Relaxed structures: In2PSb

In In2PSb, every In atom was replaced by Al or Ga. Each began in the structure of In2PSb, and the atoms and the lattice relaxed within its symmetry.

In2PSb (P-4m2), relaxed in LDA (GPAW):
{"group": "P-4m2", "cell": {"a": 4.322, "c": 6.134}, "sites": [["In", "2g", 0, 0.5, 0.2254], ["P", "1b", 0.5, 0.5, 0], ["Sb", "1d", 0, 0, 0.5]]}

Al2PSb (P-4m2), relaxed in LDA (GPAW):
{"group": "P-4m2", "cell": {"a": 4.071, "c": 5.772}, "sites": [["Al", "2g", 0, 0.5, 0.2225], ["P", "1b", 0.5, 0.5, 0], ["Sb", "1d", 0, 0, 0.5]]}

Al2PSb (P-4m2), relaxed in revTPSS (VASP):
{"group": "P-4m2", "cell": {"a": 4.114, "c": 5.837}, "sites": [["Al", "2g", 0, 0.5, 0.2216], ["P", "1b", 0.5, 0.5, 0], ["Sb", "1d", 0, 0, 0.5]]}

Ga2PSb (P-4m2), relaxed in revTPSS (VASP):
{"group": "P-4m2", "cell": {"a": 4.089, "c": 5.799}, "sites": [["Ga", "2g", 0, 0.5, 0.2238], ["P", "1b", 0.5, 0.5, 0], ["Sb", "1d", 0, 0, 0.5]]}

Ga2PSb (P-4m2), held on the lattice of In2PSb, relaxed in PBEsol (VASP):
{"group": "P-4m2", "cell": {"a": 4.379, "c": 6.215}, "sites": [["Ga", "2g", 0, 0.5, 0.2267], ["P", "1b", 0.5, 0.5, 0], ["Sb", "1d", 0, 0, 0.5]]}

Ga2PSb (P-4m2), held on the lattice of In2PSb, relaxed in LDA (GPAW):
{"group": "P-4m2", "cell": {"a": 4.323, "c": 6.133}, "sites": [["Ga", "2g", 0, 0.5, 0.2279], ["P", "1b", 0.5, 0.5, 0], ["Sb", "1d", 0, 0, 0.5]]}

Ga2PSb (P-4m2), held on the lattice of In2PSb, relaxed in revTPSS (VASP):
{"group": "P-4m2", "cell": {"a": 4.404, "c": 6.238}, "sites": [["Ga", "2g", 0, 0.5, 0.228], ["P", "1b", 0.5, 0.5, 0], ["Sb", "1d", 0, 0, 0.5]]}
